Trigonal MnBO3 from first principles

MnBO3 was derived from FeBO3 (R-3c) by replacing Fe by Mn.

Method
Quantum ESPRESSO relaxed the cell in PBEsol, with GBRV 1.5 ultrasoft PBEsol pseudopotentials, cutoffs of 40 Ry for the orbitals and 320 Ry for the density, and Gaussian smearing of 0.1 eV. A copy was also relaxed with the machine-learned potential MACE-MPA-0.

Computing times, on virtual CPUs of a shared server
Method | k-points | One run
PBEsol (Quantum ESPRESSO) | 8×8×8 | 2.3 min on 8 CPUs
LAK (VASP) | 8×8×8 | not given
MACE-MPA-0 | n/a | under 1 s on 1 CPU
One run is the wall time to compute the 10-atom cell from scratch, at fixed geometry with those k-points, plus any analysis of its bands, orbitals and charges, which differs between methods.

The formation energy's elemental references include antiferromagnetic fcc Mn. Bulk MnBO3 was computed with one antiparallel order, which can lower its symmetry. At its relaxed geometry under PBEsol, the parallel order ends about 90 meV per magnetic atom higher, and no other order was tried.

Structure
The crystal is trigonal (R-3). Its primitive cell in JSON:
{"lattice_angstrom": [[2.2924, 1.3235, 4.7935], [-2.2924, 1.3235, 4.7935], [0.0, -2.6471, 4.7935]], "species": ["B", "B", "O", "O", "O", "O", "O", "O", "Mn", "Mn"], "fractional": [[0.2423, 0.2423, 0.2423], [0.7577, 0.7577, 0.7577], [0.2654, 0.9336, 0.5348], [0.5348, 0.2654, 0.9336], [0.0664, 0.4652, 0.7346], [0.7346, 0.0664, 0.4652], [0.4652, 0.7346, 0.0664], [0.9336, 0.5348, 0.2654], [0.0, 0.0, 0.0], [0.5, 0.5, 0.5]]}

Stability
At 0 K, MACE-MPA-0 finds no imaginary vibration in a supercell of 80 atoms.

Properties
Method | Band gap (eV) | Formation energy (eV/atom) | Spin moment per atom (μB) | Volume per atom (Å³)
PBEsol | 0.29 | −2.062 | 0.20 | 8.73
MACE-MPA-0 | n/a | n/a | n/a | 9.53

The PBEsol gap is so narrow that the bands may be crossed or inverted. LAK in the program VASP disagrees on the band gap, giving 0.55 eV.